Crystal record: Ca2CoReO6 (I4/m)

Ca2CoReO6 was modelled from Sr2CoReO6 (I4/m) by replacing Sr by Ca.

We optimised the atoms and lattice with plane-wave PBE in Quantum ESPRESSO, keeping the symmetry. For comparison we relaxed it with the machine-learned potential SevenNet-0.

Computing times, on virtual CPUs of a shared server
Method | k-points | One run
PBE (Quantum ESPRESSO) | 8×8×8 | 2.6 min on 16 CPUs
SevenNet-0 | n/a | under 1 s on 1 CPU
One run is the wall time to compute the 10-atom cell from scratch, at fixed geometry with those k-points, plus any analysis of its bands, orbitals and charges, which differs between methods.

A machine-learned potential finds that this structure, once disturbed, distorts and gains at least 17 meV per atom. PBE often misses the gap of magnetic compounds like this one. The spins were started parallel, and another order may lie lower.

Formation energy (eV/atom): PBE gives −2.036
Spin moment per atom (μB): PBE gives 0.20
Volume per atom (Å³): PBE gives 11.74, SevenNet-0 gives 11.98

It has no band gap in PBE.

At 0 K, SevenNet-0 finds it unstable, with imaginary vibration at the zone centre (down to 139i cm⁻¹).

data_Ca2CoReO6
_symmetry_space_group_name_H-M 'I4/m'
_symmetry_Int_Tables_number 87
_cell_length_a 5.493
_cell_length_b 5.493
_cell_length_c 7.78
_cell_angle_alpha 90
_cell_angle_beta 90
_cell_angle_gamma 90
loop_
_atom_site_label
_atom_site_fract_x
_atom_site_fract_y
_atom_site_fract_z
O1 0.3268 0.1948 0
O2 0 0 0.2544
Co1 0 0 0
Ca1 0 0.5 0.25
Re1 0 0 0.5

Ca has 8 O at 2.42 to 2.75 Å; Co has 6 O at 1.98 to 2.09 Å; Re has 6 O at 1.91 to 1.93 Å.